Computed properties of Be2Zn (C2/c)

Be2Zn was built from Be (P63/mmc) by replacing 33.3% of the Be by Zn in an ordered pattern.

How was it computed?
The geometry is from PBEsol (VASP, 450 eV cutoff) under symmetry constraints.

Computing times, on virtual CPUs of a shared server
Method | k-points | One run
PBEsol (VASP) | 13×13×13 | 3.4 min on 1 CPU
One run is the wall time to compute the 6-atom cell from scratch, at fixed geometry with those k-points, plus any analysis of its bands, orbitals and charges, which differs between methods.

The plasma energy is the unscreened one, from the bands' slopes on the Fermi surface, which was sampled on a fine grid of its own, and not on the k-mesh. It is not the plasmon's energy, which is shifted by transitions between bands. Among metals that have been measured, Drude fits to optical data mostly come within 10% of such values for simple and noble metals. They are up to about 40% lower for transition metals and their compounds, and lower still for strongly correlated ones. The mean over directions is a root mean square. The product ρλ of resistivity and mean free path follows from the Fermi surface alone, which was sampled on a fine grid of its own, and not on the k-mesh. It assumes one mean free path λ for all electrons, and gives neither ρ nor λ by itself. The smaller it is, the less resistivity a thin film's or wire's surfaces add. As a guide to real films it is rough: among metals that have been measured, fits to resistivity against thickness match it for some, and are larger for most, at times tenfold. The mean over directions is a harmonic one.

Where are the atoms?
The crystal is monoclinic (C2/c). Its primitive cell in POSCAR format:
Be2Zn
1.0
3.6575 2.1235 0.0215
0 -4.247 0
-2.461 0 -3.8535
Zn Be
2 4
Direct
0.5 0.4027 0.25
0.5 0.5973 0.75
0.8262 0.0808 0.2533
0.1738 0.7546 0.2467
0.1738 0.9192 0.7467
0.8262 0.2454 0.7533

What does the calculation predict?
Property | PBEsol
Formation energy (eV/atom) | 0.125
Volume per atom (Å³) | 9.94
Drude plasma energy (mean over directions), in eV | 5.26
Resistivity times mean free path, ρλ (mean over directions), in 10⁻¹⁶ Ω m² | 22.3

It has no band gap in PBEsol, and the states at the Fermi level are mainly Be p and Zn p.

What is known of its stability?
In PBEsol it is unstable against its elements.